Relaxed structures: TaW3S6Te2

Biaxial strain was applied to TaW3S6Te2 in the (0001) plane. Positive strain is tensile. Indices refer to the conventional cell of the ordered crystal (P-6m2). The atoms and the rest of the lattice relaxed, so that the only stress is the imposed one.

TaW3S6Te2 (P-6m2), -1.5% biaxial strain in the (0001) plane, relaxed in PBE+D3(BJ) (GPAW):
{"group": "P-6m2", "cell": {"a": 3.213, "c": 25.112}, "sites": [["S", "2g", 0, 0, 0.1775], ["S", "2g", 0, 0, 0.3014], ["S", "2h", "1/3", "2/3", 0.0636], ["Ta", "1a", 0, 0, 0], ["Te", "2h", "1/3", "2/3", 0.4222], ["W", "1b", 0, 0, 0.5], ["W", "2h", "1/3", "2/3", 0.2395]]}

TaW3S6Te2 (P-6m2), +1.5% biaxial strain in the (0001) plane, relaxed in PBE+D3(BJ) (GPAW):
{"group": "P-6m2", "cell": {"a": 3.311, "c": 24.899}, "sites": [["S", "2g", 0, 0, 0.1789], ["S", "2g", 0, 0, 0.3012], ["S", "2h", "1/3", "2/3", 0.0628], ["Ta", "1a", 0, 0, 0], ["Te", "2h", "1/3", "2/3", 0.4234], ["W", "1b", 0, 0, 0.5], ["W", "2h", "1/3", "2/3", 0.2401]]}

TaW3S6Te2 (P-6m2), +3% biaxial strain in the (0001) plane, relaxed in PBE+D3(BJ) (GPAW):
{"group": "P-6m2", "cell": {"a": 3.36, "c": 24.779}, "sites": [["S", "2g", 0, 0, 0.1795], ["S", "2g", 0, 0, 0.3012], ["S", "2h", "1/3", "2/3", 0.0625], ["Ta", "1a", 0, 0, 0], ["Te", "2h", "1/3", "2/3", 0.424], ["W", "1b", 0, 0, 0.5], ["W", "2h", "1/3", "2/3", 0.2404]]}

TaW3S6Te2 (P-6m2), +3% biaxial strain in the (0001) plane, other dimensions held, relaxed in PBE+D3(BJ) (GPAW):
{"group": "P-6m2", "cell": {"a": 3.36, "c": 25.01}, "sites": [["S", "2g", 0, 0, 0.1802], ["S", "2g", 0, 0, 0.3009], ["S", "2h", "1/3", "2/3", 0.062], ["Ta", "1a", 0, 0, 0], ["Te", "2h", "1/3", "2/3", 0.4246], ["W", "1b", 0, 0, 0.5], ["W", "2h", "1/3", "2/3", 0.2405]]}
